Relaxed structures: Sc2CrSbO8

One point defect at a time was put into Sc2CrSbO8: Sc vacancy; Sb-on-Sc antisite; Li interstitial. The perfect cell has 24 atoms. Its lattice was held, and the atoms relaxed.

A neutral Sc vacancy in Sc2CrSbO8 (Cmmm), 24-atom cell, spin-polarized, relaxed in r2SCAN:
23
Lattice="6.5136 0 0 0 -6.7256 0 -3.2568 3.3628 -6.1555" pbc="T T T"
Cr 0 -3.363 -5.885
Cr 3.257 0 -5.85
O 0 -2.108 -4.72
O 3.257 -1.226 -4.743
Sc 0 0 -4.702
O 3.257 1.226 -4.743
O 0 2.108 -4.72
O 1.839 -3.363 -3.159
O 4.675 -3.363 -3.159
O -1.334 0 -3.13
O 1.334 0 -3.13
Sb 3.257 0 -2.902
Sb 0 -3.363 -2.838
Sc 3.257 -3.363 -1.736
O 3.257 -5.387 -1.535
O 3.257 -1.338 -1.535
O 0 -4.669 -1.395
O 0 -2.056 -1.395
Sc 0 0 -1.4
O 1.641 0 -0.156
O 4.872 0 -0.156
O 1.779 -3.363 -0.042
O 4.735 -3.363 -0.042

A neutral Sc vacancy in Sc2CrSbO8 (Cmmm), 24-atom cell, spin-polarized, relaxed in PBEsol (doubtful):
23
Lattice="6.5054 0 0 0 -6.713 0 -3.2527 3.3565 -6.146" pbc="T T T"
Cr 0 -3.356 -5.892
Cr 3.253 0 -5.85
O 0 -2.098 -4.73
O 3.253 -1.232 -4.737
Sc 0 0 -4.708
O 3.253 1.232 -4.737
O 0 2.098 -4.73
O 1.845 -3.356 -3.161
O 4.66 -3.356 -3.161
O -1.32 0 -3.124
O 1.32 0 -3.124
Sb 3.253 0 -2.901
Sb 0 -3.356 -2.823
Sc 3.253 -3.356 -1.736
O 3.253 -5.378 -1.51
O 3.253 -1.335 -1.51
O 0 -4.662 -1.368
O 0 -2.051 -1.368
Sc 0 0 -1.395
O 1.628 0 -0.165
O 4.877 0 -0.165
O 1.787 -3.356 -0.041
O 4.718 -3.356 -0.041

A neutral Sc vacancy in Sc2CrSbO8 (Cmmm), 24-atom cell, spin-polarized, relaxed in r2SCAN+rVV10:
23
Lattice="6.4987 0 0 0 -6.7014 0 -3.2493 3.3507 -6.148" pbc="T T T"
Cr 0 -3.351 -5.885
Cr 3.249 0 -5.847
O 0 -2.098 -4.713
O 3.249 -1.227 -4.737
Sc 0 0 -4.699
O 3.249 1.227 -4.737
O 0 2.098 -4.713
O 1.84 -3.351 -3.164
O 4.658 -3.351 -3.164
O -1.329 0 -3.125
O 1.329 0 -3.125
Sb 3.249 0 -2.902
Sb 0 -3.351 -2.844
Sc 3.249 -3.351 -1.733
O 3.249 -5.373 -1.522
O 3.249 -1.328 -1.522
O 0 -4.651 -1.394
O 0 -2.051 -1.394
Sc 0 0 -1.397
O 1.628 0 -0.146
O 4.87 0 -0.146
O 1.776 -3.351 -0.045
O 4.723 -3.351 -0.045

A neutral Sb-on-Sc antisite in Sc2CrSbO8 (Cmmm), 24-atom cell, spin-polarized, relaxed in r2SCAN:
24
Lattice="6.5136 0 0 0 -6.7256 0 -3.2568 3.3628 -6.1555" pbc="T T T"
O -1.925 -3.363 -6.09
Cr 0 -3.363 -6.119
O 1.924 -3.363 -6.09
O 0 -2.114 -4.653
O 0 2.114 -4.653
Sb 3.257 -3.363 -4.647
O 3.257 -1.316 -4.616
Sc 0 0 -4.649
O 3.257 1.316 -4.616
Sb 0 -3.363 -3.108
O 1.989 -3.363 -3.141
O 4.524 -3.363 -3.141
O -1.331 0 -3.085
O 1.331 0 -3.085
Sb 3.257 0 -3.037
O 0 -4.606 -1.564
O 0 -2.12 -1.564
Sc 0 0 -1.568
O 3.257 -5.481 -1.457
O 3.257 -1.245 -1.457
Sc 3.257 -3.363 -1.448
Cr 0 -3.363 -0.071
O 1.831 -3.363 -0.005
O 4.683 -3.363 -0.005

A neutral Sb-on-Sc antisite in Sc2CrSbO8 (Cmmm), 24-atom cell, spin-polarized, relaxed in PBEsol:
24
Lattice="6.5054 0 0 0 -6.713 0 -3.2527 3.3565 -6.146" pbc="T T T"
O -1.924 -3.356 -6.096
Cr 0 -3.356 -6.12
O 1.924 -3.356 -6.096
O -1.436 0 -6.144
O 1.436 0 -6.144
Sb 3.253 -3.356 -4.652
O 0 -2.101 -4.658
O 0 2.101 -4.658
O 3.253 -1.3 -4.632
Sc 0 0 -4.635
O 3.253 1.3 -4.632
Sb 0 -3.356 -3.116
O 1.996 -3.356 -3.119
O 4.509 -3.356 -3.119
O -1.315 0 -3.077
O 1.315 0 -3.077
Sb 3.253 0 -3.034
Sc 0 0 -1.554
O 0 -4.591 -1.533
O 0 -2.122 -1.533
O 3.253 -5.461 -1.448
Sc 3.253 -3.356 -1.435
O 3.253 -1.252 -1.448
Cr 0 -3.356 -0.086

A neutral Sb-on-Sc antisite in Sc2CrSbO8 (Cmmm), 24-atom cell, spin-polarized, relaxed in r2SCAN+rVV10:
24
Lattice="6.4987 0 0 0 -6.7014 0 -3.2493 3.3507 -6.148" pbc="T T T"
O -1.918 -3.351 -6.083
Cr 0 -3.351 -6.112
O 1.918 -3.351 -6.083
Sb 3.249 -3.351 -4.643
O 0 -2.105 -4.647
O 3.249 -1.312 -4.612
Sc 0 0 -4.645
O 3.249 1.312 -4.612
O 0 2.105 -4.647
Sb 0 -3.351 -3.103
O 1.984 -3.351 -3.136
O 4.514 -3.351 -3.136
O -1.328 0 -3.082
O 1.328 0 -3.082
Sb 3.249 0 -3.033
O 0 -4.592 -1.56
O 0 -2.109 -1.56
Sc 0 0 -1.565
O 3.249 -5.458 -1.455
O 3.249 -1.243 -1.455
Sc 3.249 -3.351 -1.446
Cr 0 -3.351 -0.069
O 1.827 -3.351 -0.004
O 4.672 -3.351 -0.004

A neutral Li interstitial in Sc2CrSbO8 (Cmmm), 24-atom cell, spin-polarized, relaxed in r2SCAN:
{"group": "C2", "cell": {"a": 9.363, "b": 12.311, "c": 6.514, "beta": 134.08}, "sites": [["Cr", "4c", 0.2389, 0.7506, 0.479], ["Li", "2a", 0, 0.3127, 0], ["O", "4c", 0.0584, 0.3754, 0.3062], ["O", "4c", 0.0595, 0.6357, 0.3081], ["O", "4c", 0.0678, 0.8775, 0.3119], ["O", "4c", 0.0703, 0.132, 0.3198], ["O", "4c", 0.2436, 0.5071, 0.7861], ["O", "4c", 0.2476, 0.5048, 0.1962], ["O", "4c", 0.2477, 0.2586, 0.2142], ["O", "4c", 0.249, 0.2537, 0.7777], ["Sb", "4c", 0.2432, 0.5036, 0.4887], ["Sc", "4c", 0.2353, 0.8809, 0.9966], ["Sc", "4c", 0.2414, 0.1323, 0.9987]]}

A neutral Li interstitial in Sc2CrSbO8 (Cmmm), 24-atom cell, spin-polarized, relaxed in PBEsol:
{"group": "C2", "cell": {"a": 9.348, "b": 12.292, "c": 6.505, "beta": 134.1}, "sites": [["Cr", "4c", 0.2394, 0.2513, 0.4786], ["Li", "2a", 0, 0.8089, 0], ["O", "4c", 0.0576, 0.8739, 0.3056], ["O", "4c", 0.0588, 0.1369, 0.3064], ["O", "4c", 0.0683, 0.3764, 0.312], ["O", "4c", 0.0703, 0.6343, 0.3188], ["O", "4c", 0.2435, 0.0071, 0.7876], ["O", "4c", 0.2486, 0.0049, 0.195], ["O", "4c", 0.2492, 0.2587, 0.7833], ["O", "4c", 0.2496, 0.7535, 0.7794], ["Sb", "4c", 0.2421, 0.0039, 0.4873], ["Sc", "4c", 0.2351, 0.3804, 0.996], ["Sc", "4c", 0.2422, 0.6329, 0.0002]]}

A neutral Li interstitial in Sc2CrSbO8 (Cmmm), 24-atom cell, spin-polarized, relaxed in r2SCAN+rVV10:
{"group": "C2", "cell": {"a": 9.335, "b": 12.296, "c": 6.499, "beta": 134.12}, "sites": [["Cr", "4c", 0.2386, 0.7506, 0.4792], ["Li", "2a", 0, 0.3131, 0], ["O", "4c", 0.0579, 0.3752, 0.3064], ["O", "4c", 0.0588, 0.6358, 0.3071], ["O", "4c", 0.0675, 0.8775, 0.3114], ["O", "4c", 0.0703, 0.132, 0.32], ["O", "4c", 0.243, 0.5074, 0.7855], ["O", "4c", 0.2468, 0.5045, 0.1951], ["O", "4c", 0.2481, 0.2587, 0.2152], ["O", "4c", 0.2486, 0.2536, 0.7775], ["Sb", "4c", 0.2427, 0.5035, 0.4881], ["Sc", "4c", 0.2357, 0.8808, 0.9983], ["Sc", "4c", 0.241, 0.1324, 0.9978]]}
